Relaxed structures: Pd3Ag2Al

One point defect at a time was put into Pd3Ag2Al: Pd vacancy (13-fold site); Ag vacancy (site 2 of 3); Ag vacancy (site 3 of 3). The perfect cell has 36 atoms. Its lattice was held, and the atoms relaxed.

Pd3Ag2Al (C2/m), relaxed in r2SCAN:
{"group": "C2/m", "cell": {"a": 4.199, "b": 12.565, "c": 7.007, "beta": 90.0}, "sites": [["Ag", "2b", 0, 0.5, 0], ["Ag", "2d", 0, 0.5, 0.5], ["Ag", "4g", 0, 0.1664, 0], ["Al", "4h", 0, 0.1603, 0.5], ["Pd", "4i", 0.0001, 0, 0.7362], ["Pd", "8j", 0.0004, 0.3259, 0.7211]]}

Pd3Ag2Al (C2/m), relaxed in PBEsol:
{"group": "C2/m", "cell": {"a": 4.155, "b": 12.434, "c": 6.985, "beta": 90.0}, "sites": [["Ag", "2b", 0, 0.5, 0], ["Ag", "2d", 0, 0.5, 0.5], ["Ag", "4g", 0, 0.1668, 0], ["Al", "4h", 0, 0.1595, 0.5], ["Pd", "4i", 0.0001, 0, 0.2611], ["Pd", "8j", 0.0004, 0.3265, 0.2766]]}

A neutral Pd vacancy (13-fold site) in Pd3Ag2Al (C2/m), 36-atom cell, relaxed in r2SCAN:
35
Lattice="4.1986 0 -7.007 -6.298 -6.2825 0 -6.298 6.2825 0" pbc="T T T"
Ag -2.125 -4.17 -6.998
Ag -4.24 -2.073 -6.968
Ag 0.002 -2.078 -7.001
Ag -6.268 -0.01 -6.971
Ag -2.078 0.011 -7.002
Ag -4.165 2.081 -7.004
Ag -0.01 2.132 -6.977
Ag -2.063 4.154 -6.98
Pd -8.473 0.01 -5.215
Pd -4.125 0.016 -5.149
Pd 0.001 0.022 -5.146
Pd -6.302 2.168 -5.052
Pd -4.194 4.103 -5.066
Pd -4.272 -4.033 -5.01
Pd -2.109 -2.18 -5.04
Pd -2.029 2.237 -4.995
Ag -6.317 -0.19 -3.7
Ag -4.202 -6.269 -3.489
Al -8.421 -1.991 -3.506
Al -4.178 -2.008 -3.468
Al 0.003 -2.02 -3.503
Ag -2.071 0.008 -3.458
Al -8.406 2 -3.528
Al -4.195 2.024 -3.532
Al 0.006 2.007 -3.442
Pd -6.289 2.109 -2.025
Pd -2.12 2.223 -1.951
Pd -4.224 4.096 -1.952
Pd -4.185 -4.088 -1.933
Pd -6.302 -2.189 -1.949
Pd -2.064 -2.207 -1.941
Pd -8.347 -0.01 -1.88
Pd -4.262 0.012 -1.907
Pd 0.02 -0.021 -1.795
Ag -2.153 0.022 -0.044

A neutral Pd vacancy (13-fold site) in Pd3Ag2Al (C2/m), 36-atom cell, relaxed in PBEsol:
35
Lattice="4.1546 0 -6.985 -6.2319 -6.217 0 -6.2319 6.217 0" pbc="T T T"
Ag -2.1 -4.122 -6.977
Ag 0.001 -2.061 -6.979
Ag -2.056 0.012 -6.981
Ag -4.124 2.065 -6.984
Ag -0.01 2.113 -6.957
Ag -2.041 4.109 -6.96
Ag -4.196 -2.056 -6.942
Ag -6.203 -0.013 -6.943
Pd -8.384 0.013 -5.217
Pd -4.082 0.019 -5.15
Pd 0.002 0.022 -5.149
Pd -4.149 4.069 -5.067
Pd -4.218 -4.01 -5.017
Pd -2.087 -2.148 -5.041
Pd -6.235 2.141 -5.049
Pd -2.017 2.198 -5
Ag -6.252 -0.178 -3.68
Ag -4.158 -6.206 -3.478
Al -8.321 -1.963 -3.507
Al -4.146 -1.981 -3.471
Al 0.003 -1.986 -3.49
Al -8.317 1.969 -3.513
Al -4.151 1.995 -3.517
Ag -2.048 0.007 -3.449
Al 0.006 1.977 -3.437
Pd -6.223 2.087 -2.001
Pd -4.144 -4.054 -1.912
Pd -6.237 -2.155 -1.922
Pd -2.05 -2.174 -1.922
Pd -8.264 -0.013 -1.851
Pd -4.214 0.009 -1.883
Pd -2.095 2.192 -1.931
Pd -4.172 4.062 -1.93
Pd 0.021 -0.018 -1.771
Ag -2.13 0.022 -0.044

A neutral Ag vacancy (site 2 of 3) in Pd3Ag2Al (C2/m), 36-atom cell, relaxed in r2SCAN:
{"group": "C2/m", "cell": {"a": 12.596, "b": 12.565, "c": 8.169, "beta": 120.93}, "sites": [["Ag", "2b", 0, 0.5, 0], ["Ag", "4g", 0, 0.1628, 0], ["Ag", "4i", 0.1672, 0, 0.0117], ["Ag", "4i", 0.1704, 0.5, 0.4975], ["Ag", "8j", 0.1671, 0.3334, 0.9988], ["Al", "4h", 0, 0.3365, 0.5], ["Al", "8j", 0.1671, 0.1601, 0.5022], ["Pd", "4i", 0.0768, 0.5, 0.7293], ["Pd", "4i", 0.0808, 0, 0.2833], ["Pd", "4i", 0.2297, 0, 0.7262], ["Pd", "8j", 0.0706, 0.166, 0.7115], ["Pd", "8j", 0.0914, 0.3244, 0.2781], ["Pd", "8j", 0.2391, 0.3249, 0.719]]}

A neutral Ag vacancy (site 2 of 3) in Pd3Ag2Al (C2/m), 36-atom cell, relaxed in PBEsol:
{"group": "C2/m", "cell": {"a": 12.464, "b": 12.434, "c": 8.127, "beta": 120.74}, "sites": [["Ag", "2b", 0, 0.5, 0], ["Ag", "4g", 0, 0.1631, 0], ["Ag", "4i", 0.1665, 0, 0.01], ["Ag", "4i", 0.1692, 0.5, 0.4971], ["Ag", "8j", 0.1673, 0.3327, 0.999], ["Al", "4h", 0, 0.3377, 0.5], ["Al", "8j", 0.1674, 0.1594, 0.5025], ["Pd", "4i", 0.0784, 0.5, 0.7337], ["Pd", "4i", 0.0813, 0, 0.2802], ["Pd", "4i", 0.2324, 0, 0.7299], ["Pd", "8j", 0.071, 0.1657, 0.7129], ["Pd", "8j", 0.0905, 0.3251, 0.2753], ["Pd", "8j", 0.2401, 0.3257, 0.7214]]}

A neutral Ag vacancy (site 3 of 3) in Pd3Ag2Al (C2/m), 36-atom cell, relaxed in r2SCAN:
35
Lattice="4.1986 0 -7.007 -6.298 -6.2825 0 -6.298 6.2825 0" pbc="T T T"
Ag -2.105 -4.195 -6.997
Ag -4.233 -2.127 -7.005
Ag 2.087 0.034 -6.995
Pd -8.4 -0.016 -5.152
Pd -4.191 -0.013 -5.177
Pd -0.005 0.062 -5.186
Pd -6.297 -2.227 -5.06
Pd -2.109 -2.18 -5.061
Pd -6.298 2.189 -5.059
Pd -2.098 2.179 -5.068
Pd -4.193 4.097 -5.072
Pd -4.201 -4.094 -5.031
Al -8.397 -2.033 -3.503
Al -4.2 -1.988 -3.473
Al 0.001 -1.988 -3.534
Ag -6.284 -0.014 -3.512
Ag -2.099 0.002 -3.503
Al -8.397 2.018 -3.503
Al -4.188 2.014 -3.518
Al -0.011 2.014 -3.489
Ag -4.213 6.269 -3.495
Pd -6.296 2.188 -1.976
Pd -4.199 -4.093 -1.948
Pd -6.304 -2.186 -1.935
Pd -2.09 -2.18 -1.946
Pd -8.394 -0.016 -1.855
Pd -2.1 2.179 -1.939
Pd -4.199 4.056 -1.947
Pd -0.007 -0.013 -1.83
Pd -4.194 0.062 -1.821
Ag -4.199 -2.066 0
Ag -10.497 -0.019 0
Ag -6.285 0.034 -0.012
Ag -8.392 2.087 -0.01
Ag -6.263 4.155 -0.002

A neutral Ag vacancy (site 3 of 3) in Pd3Ag2Al (C2/m), 36-atom cell, relaxed in PBEsol:
35
Lattice="4.1546 0 -6.985 -6.2319 -6.217 0 -6.2319 6.217 0" pbc="T T T"
Ag -2.082 -4.149 -6.973
Ag -4.188 -2.107 -6.982
Ag 2.073 0.028 -6.971
Pd -8.308 -0.017 -5.152
Pd -4.149 -0.013 -5.177
Pd -0.006 0.068 -5.197
Pd -6.231 -2.197 -5.061
Pd -2.088 -2.148 -5.063
Pd -2.076 2.148 -5.073
Pd -6.231 2.157 -5.058
Pd -4.148 4.06 -5.075
Pd -4.157 -4.058 -5.033
Al -8.309 -2.003 -3.492
Al -4.156 -1.954 -3.457
Al 0.001 -1.954 -3.527
Ag -6.216 -0.015 -3.496
Ag -2.077 0.004 -3.492
Ag 2.061 -0.015 -3.489
Al -8.309 1.988 -3.492
Al -4.143 1.983 -3.506
Al -0.012 1.983 -3.479
Pd -6.23 2.159 -1.952
Pd -4.155 -4.06 -1.927
Pd -6.239 -2.157 -1.91
Pd -2.067 -2.148 -1.922
Pd -2.079 2.148 -1.912
Pd -4.156 4.02 -1.924
Pd -8.31 -0.017 -1.833
Pd -0.005 -0.013 -1.808
Pd -4.148 0.068 -1.788
Ag -4.155 -2.049 0
Ag -10.387 -0.019 0
Ag -6.228 0.028 -0.014
Ag -8.305 2.069 -0.012
Ag -6.198 4.11 -0.003
